Relaxed structures: In4NP2As

In In4NP2As, one As atom in 4 was replaced by Si, Se or Sn. All runs used one cell of 32 atoms, in which the atoms and the lattice relaxed.

In4NP2As (Pm), relaxed in r2SCAN:
{"group": "Pm", "cell": {"a": 7.012, "b": 4.047, "c": 7.039, "beta": 109.32}, "sites": [["As", "1b", 0.88, 0.5, 0.1292], ["In", "1a", 0.5338, 0, 0.5132], ["In", "1a", 0.9904, 0, 0.9599], ["In", "1b", 0.4953, 0.5, 0.9964], ["In", "1b", 0.981, 0.5, 0.5263], ["N", "1a", 0.8734, 0, 0.6252], ["P", "1a", 0.3729, 0, 0.1281], ["P", "1b", 0.3731, 0.5, 0.6217]]}

In4NP2As (Pm), relaxed in PBEsol:
{"group": "Pm", "cell": {"a": 6.978, "b": 4.022, "c": 7.025, "beta": 109.35}, "sites": [["As", "1b", 0.8819, 0.5, 0.1314], ["In", "1a", 0.5335, 0, 0.5128], ["In", "1a", 0.9901, 0, 0.9583], ["In", "1b", 0.4961, 0.5, 0.9952], ["In", "1b", 0.9801, 0.5, 0.5284], ["N", "1a", 0.873, 0, 0.6248], ["P", "1a", 0.373, 0, 0.1283], ["P", "1b", 0.3722, 0.5, 0.6209]]}

In4NP2As (Pm), relaxed in r2SCAN+rVV10:
{"group": "Pm", "cell": {"a": 6.984, "b": 4.03, "c": 7.014, "beta": 109.29}, "sites": [["As", "1b", 0.8807, 0.5, 0.13], ["In", "1a", 0.5339, 0, 0.513], ["In", "1a", 0.9903, 0, 0.9596], ["In", "1b", 0.4957, 0.5, 0.9962], ["In", "1b", 0.9806, 0.5, 0.5268], ["N", "1a", 0.8735, 0, 0.6249], ["P", "1a", 0.3728, 0, 0.1283], ["P", "1b", 0.3725, 0.5, 0.6212]]}

Si substituting for As in In4NP2As (Pm), 1 in 4, relaxed in r2SCAN:
32
Lattice="4.7398 0 6.6186 -2.3328 8.054 6.5921 -2.3328 -8.054 6.5921" pbc="T T T"
In -1.151 -2.018 3.318
In -1.16 2.014 3.331
In -2.053 -4.013 6.666
In 0.964 -2.012 6.726
In -2.055 0.068 6.687
In 0.979 2.014 6.723
In -2.055 3.959 6.687
N 0.014 -4.008 7.431
N 0.041 -0.003 7.429
N 0.041 4.03 7.429
In 0.017 -4.021 9.67
In 0.025 0.008 9.673
In 0.025 4.019 9.673
In -3.484 -2.009 9.911
In -3.477 2.014 9.913
P -1.132 -6.041 10.722
P -1.132 -2.008 10.727
P -1.127 2.014 10.736
P -1.132 6.035 10.727
P 2.354 -4.027 10.753
P 2.359 -0.007 10.757
P 2.359 4.034 10.757
In -1.369 -2.015 13.319
In -4.386 -0.014 13.258
In -1.298 2.014 13.352
As 1.214 -6.041 13.99
As 1.203 -1.989 13.978
N -2.318 -0.019 14.023
Si 1.201 2.014 14.026
As 1.203 6.016 13.978
In -2.316 -0.006 16.262
P 0.021 0 17.345

Si substituting for As in In4NP2As (Pm), 1 in 4, relaxed in PBEsol:
32
Lattice="4.7317 0 6.587 -2.3352 7.9877 6.5652 -2.3352 -7.9877 6.5652" pbc="T T T"
In -1.143 -2.002 3.3
In -1.152 1.997 3.308
In -2.052 -3.972 6.64
In 0.945 -1.998 6.699
In -2.038 0.082 6.655
In 0.966 1.997 6.697
In -2.038 3.912 6.655
N 0.008 -3.979 7.399
N 0.041 -0.001 7.399
N 0.041 3.995 7.399
In 0.013 -3.989 9.629
In 0.021 0.008 9.633
In 0.021 3.986 9.633
In -3.478 -1.991 9.865
In -3.463 1.997 9.879
P -1.137 -5.991 10.682
P 2.342 -3.995 10.706
P -1.135 -1.992 10.686
P 2.348 -0.007 10.709
P -1.123 1.997 10.704
P 2.348 4 10.709
P -1.135 5.986 10.686
In -4.387 -0.022 13.205
In -1.39 -1.995 13.265
In -1.329 1.997 13.303
As 1.196 -5.991 13.914
As 1.182 -1.952 13.905
As 1.182 5.946 13.905
N -2.328 -0.015 13.964
Si 1.166 1.997 13.967
In -2.322 -0.005 16.194
P 0.007 0.001 17.271

Si substituting for As in In4NP2As (Pm), 1 in 4, relaxed in r2SCAN+rVV10:
32
Lattice="4.7275 0 6.596 -2.3218 8.0205 6.566 -2.3218 -8.0205 6.566" pbc="T T T"
In -1.145 -2.01 3.303
In -1.154 2.005 3.317
In -2.042 -3.997 6.64
In 0.961 -2.004 6.703
In -2.042 0.069 6.664
In 0.977 2.005 6.7
In -2.042 3.942 6.664
N 0.02 -3.993 7.401
N 0.049 -0.003 7.4
N 0.049 4.014 7.4
In 0.023 -4.005 9.633
In 0.031 0.008 9.636
In 0.031 4.002 9.636
In -3.466 -2.001 9.869
In -3.455 2.005 9.872
P -1.123 -6.015 10.684
P 2.349 -4.012 10.714
P -1.122 -1.999 10.688
P 2.354 -0.008 10.72
P -1.114 2.005 10.701
P 2.354 4.018 10.72
P -1.122 6.01 10.688
In -4.364 -0.013 13.206
In -1.36 -2.006 13.269
In -1.294 2.005 13.305
As 1.214 -6.015 13.934
As 1.204 -1.98 13.92
As 1.204 5.99 13.92
N -2.302 -0.017 13.967
Si 1.198 2.005 13.969
In -2.299 -0.006 16.199
P 0.028 0.001 17.28

Se substituting for As in In4NP2As (Pm), 1 in 4, relaxed in r2SCAN:
32
Lattice="4.7157 0 6.5999 -2.3604 8.1092 6.6018 -2.3604 -8.1092 6.6018" pbc="T T T"
In -1.139 -2.01 3.335
In -1.125 2.027 3.312
In -2.035 -0.066 6.642
In -2.035 4.12 6.642
In -2.117 -4.045 6.654
In 0.919 -2.045 6.749
In 0.929 2.027 6.756
N -0.025 -4.06 7.435
N -0.001 0.008 7.451
N -0.001 4.047 7.451
In -0.028 -4.061 9.678
In -0.013 -0.016 9.688
In -0.013 4.07 9.688
In -3.499 -2.044 9.937
In -3.515 2.027 9.991
P 2.333 -4.041 10.705
P 2.34 0.021 10.733
P -1.137 2.027 10.746
P 2.34 4.034 10.733
P -1.144 -6.082 10.758
P -1.146 -2.034 10.755
P -1.146 6.088 10.755
In -4.478 -0.01 13.256
In -1.576 2.027 13.334
In -1.442 -2.01 13.351
As 1.156 -6.082 13.967
As 1.149 -2.012 13.986
N -2.385 0.005 14.037
Se 1.148 2.027 13.964
As 1.149 6.066 13.986
In -2.388 0.006 16.28
P -0.028 -0.014 17.307

Se substituting for As in In4NP2As (Pm), 1 in 4, relaxed in PBEsol:
32
Lattice="4.6965 0 6.5687 -2.3521 8.0702 6.5716 -2.3521 -8.0702 6.5716" pbc="T T T"
In -1.131 -1.998 3.322
In -1.115 2.018 3.295
In -2.105 -4.025 6.621
In -2.031 -0.064 6.614
In -2.031 4.099 6.614
In 0.908 -2.032 6.721
In 0.919 2.018 6.727
N -0.022 -4.038 7.4
N 0.001 0.008 7.416
N 0.001 4.027 7.416
In -0.029 -4.041 9.632
In -0.015 -0.017 9.644
In -0.015 4.052 9.644
In -3.483 -2.037 9.894
In -3.501 2.018 9.942
P -1.136 -6.053 10.714
P 2.32 -4.02 10.654
P -1.139 -2.025 10.711
P 2.328 0.024 10.684
P -1.13 2.018 10.698
P 2.328 4.011 10.684
P -1.139 6.061 10.711
In -4.458 -0.01 13.193
In -1.444 -2.003 13.292
In -1.573 2.018 13.27
As 1.147 -6.053 13.895
As 1.137 -2.005 13.918
Se 1.136 2.018 13.893
As 1.137 6.04 13.918
N -2.374 0.003 13.972
In -2.381 0.006 16.204
P -0.032 -0.015 17.226

Se substituting for As in In4NP2As (Pm), 1 in 4, relaxed in r2SCAN+rVV10:
32
Lattice="4.6996 0 6.5748 -2.3509 8.075 6.5758 -2.3509 -8.075 6.5758" pbc="T T T"
In -1.132 -2 3.321
In -1.117 2.019 3.295
In -2.107 -4.026 6.626
In -2.027 -0.064 6.617
In -2.027 4.102 6.617
In 0.912 -2.034 6.727
In 0.924 2.019 6.733
N -0.022 -4.041 7.405
N 0.002 0.008 7.422
N 0.002 4.029 7.422
In -0.026 -4.043 9.64
In -0.011 -0.016 9.651
In -0.011 4.054 9.651
In -3.483 -2.038 9.897
In -3.499 2.019 9.949
P -1.136 -6.056 10.721
P 2.325 -4.023 10.662
P -1.138 -2.026 10.719
P 2.332 0.023 10.692
P -1.129 2.019 10.707
P 2.332 4.015 10.692
P -1.138 6.064 10.719
In -4.458 -0.011 13.202
In -1.439 -2.003 13.303
In -1.57 2.019 13.283
As 1.152 -6.056 13.907
As 1.142 -2.003 13.928
Se 1.14 2.019 13.905
As 1.142 6.04 13.928
N -2.373 0.004 13.981
In -2.377 0.006 16.215
P -0.026 -0.015 17.238

Sn substituting for As in In4NP2As (Pm), 1 in 4, relaxed in r2SCAN:
32
Lattice="4.7371 0 6.6142 -2.4339 8.0163 6.6611 -2.4339 -8.0163 6.6611" pbc="T T T"
In -1.172 -2.055 3.334
In -1.177 2.004 3.331
P 1.18 2.004 4.162
In -1.986 0.021 6.629
In -1.986 3.987 6.629
In -2.23 -3.924 6.765
In 0.907 -2.054 6.772
In 0.965 2.004 6.771
N -0.144 -3.977 7.501
N 0.033 -0.027 7.481
N 0.033 4.036 7.481
In -0.066 -0.007 9.733
In -0.066 4.015 9.733
In -0.102 -3.999 9.753
In -3.606 -1.954 9.995
In -3.648 2.004 10.193
P 2.322 -0.023 10.731
P 2.322 4.031 10.731
P 2.247 -3.98 10.845
P -1.252 -1.987 10.826
P -1.223 2.004 10.83
P -1.252 5.995 10.826
In -1.527 -1.955 13.433
In -4.664 -0.085 13.426
In -1.698 2.004 13.474
As 1.099 -6.012 14.059
As 1.062 -1.844 14.059
Sn 1.004 2.004 14.094
As 1.062 5.852 14.059
N -2.578 -0.031 14.162
In -2.536 -0.009 16.414
P -0.187 -0.028 17.506

Sn substituting for As in In4NP2As (Pm), 1 in 4, relaxed in PBEsol:
32
Lattice="4.735 0 6.5809 -2.4457 7.9122 6.6368 -2.4457 -7.9122 6.6368" pbc="T T T"
In -1.162 -2.035 3.313
In -1.157 1.978 3.3
P 1.181 1.978 4.162
In -1.937 0.077 6.573
In -1.937 3.879 6.573
In -2.257 -3.82 6.737
In -2.257 7.776 6.737
In 0.885 -2.034 6.754
In 0.987 1.978 6.763
N -0.179 -3.916 7.47
N 0.049 -0.014 7.463
N 0.049 3.97 7.463
In -0.12 -3.949 9.71
In -0.08 -0.006 9.701
In -0.08 3.962 9.701
In -3.608 -1.921 9.95
In -3.649 1.978 10.176
P 2.31 -0.019 10.67
P 2.31 3.975 10.67
P 2.222 -3.922 10.797
P -1.267 -1.964 10.797
P -1.232 1.978 10.814
P -1.267 5.92 10.797
In -1.561 -1.923 13.39
In -1.792 1.978 13.422
As 1.107 -5.934 13.979
As 1.034 -1.712 13.988
Sn 0.921 1.978 14.04
As 1.034 5.668 13.988
N -2.625 -0.041 14.107
In -2.566 -0.007 16.346
P -0.224 -0.034 17.433

Sn substituting for As in In4NP2As (Pm), 1 in 4, relaxed in r2SCAN+rVV10:
32
Lattice="4.7237 0 6.5883 -2.4285 7.9699 6.6361 -2.4285 -7.9699 6.6361" pbc="T T T"
In -1.165 -2.046 3.316
In -1.169 1.992 3.312
P 1.177 1.992 4.152
In -1.972 0.035 6.597
In -1.972 3.95 6.597
In -2.229 -3.889 6.741
In 0.899 -2.042 6.749
In 0.965 1.992 6.752
N -0.149 -3.952 7.472
N 0.039 -0.024 7.454
N 0.039 4.009 7.454
In -0.103 -3.977 9.715
In -0.066 -0.007 9.697
In -0.066 3.992 9.697
In -3.594 -1.939 9.952
In -3.632 1.992 10.163
P 2.312 -0.023 10.685
P 2.312 4.008 10.685
P 2.235 -3.955 10.805
P -1.25 -1.976 10.789
P -1.214 1.992 10.8
P -1.25 5.961 10.789
In -1.53 -1.943 13.385
In -4.658 -0.096 13.378
In -1.71 1.992 13.426
As 1.096 -5.977 13.997
As 1.053 -1.811 13.999
Sn 0.985 1.992 14.045
As 1.053 5.796 13.999
N -2.577 -0.033 14.108
In -2.531 -0.008 16.351
P -0.193 -0.029 17.441
